Computed properties of Cs3RbNa2BiAs (P3m1)

This crystal was derived from Cs3RbK2Bi2 (P3m1) by making a 1 + 1 superlattice of Bi and As (0001) planes, then replacing K by Na.

Method
VASP relaxed the cell in r2SCAN, with PBE PAW potentials (Na_pv, As, Rb_sv, Cs_sv, Bi_d), a 520 eV cutoff, Gaussian smearing of 0.1 eV. A copy was also relaxed with the hybrid HSE06 (VASP), PBEsol (VASP) and the machine-learned potential MACE-MPA-0.

Computing times, on virtual CPUs of a shared Intel Xeon server
Method | k-points | One run
r2SCAN (VASP) | 7×7×3 | not given
r2SCAN (GPAW) | 7×7×3 | 8.2 min on 8 CPUs
PBEsol (VASP) | 7×7×3 | not given
r2SCAN+D3(BJ) (VASP) | 7×7×3 | not given
HSE06 (VASP) | 4×4×2 | not given
sX-LDA (VASP) | 4×4×2 | not given
MACE-MPA-0 | n/a | under 1 s on 1 CPU
One run is the wall time to compute the 8-atom cell from scratch, at fixed geometry with those k-points, plus any analysis of its bands, orbitals and charges, which differs between methods. Semilocal runs correct the energies, forces and stresses of HSE06 (VASP) for a coarse k-mesh, and a single run's time leaves them out.

Spin-orbit coupling is left out of the properties listed below, though the crystal holds Bi. The HSE06 k-mesh is coarse, which can put its gap about 0.05 eV off.

Properties
Property | r2SCAN | HSE06 | PBEsol | MACE-MPA-0
Band gap (eV) | 0.44 | 0.55 | 0.15 | n/a
Formation energy (eV/atom) | −0.474 | −0.382 | −0.353 | −0.342
Volume per atom (Å³) | 43.27 | 43.58 | 41.49 | 45.33
Bulk modulus (GPa) | n/a | n/a | n/a | 10
Harmonic-mean electron mass (m_e) | 0.145 | n/a | n/a | n/a

In r2SCAN the gap is direct; the valence edge is mainly Bi p; the conduction edge is mainly Na s, Cs s and As s.

Stability
At 0 K, MACE-MPA-0 finds no imaginary vibration in a supercell of 32 atoms.

Structure
data_Cs3RbNa2BiAs
_symmetry_space_group_name_H-M 'P3m1'
_symmetry_Int_Tables_number 156
_cell_length_a 5.68
_cell_length_b 5.68
_cell_length_c 12.39
_cell_angle_alpha 90
_cell_angle_beta 90
_cell_angle_gamma 120
loop_
_atom_site_label
_atom_site_fract_x
_atom_site_fract_y
_atom_site_fract_z
Na1 0.3333 0.6667 0.1632
Na2 0.3333 0.6667 0.6773
Rb1 0.6667 0.3333 0.821
Cs1 0 0 0.9927
Cs2 0 0 0.3357
Cs3 0.6667 0.3333 0.517
As1 0 0 0.6747
Bi1 0.6667 0.3333 0.1638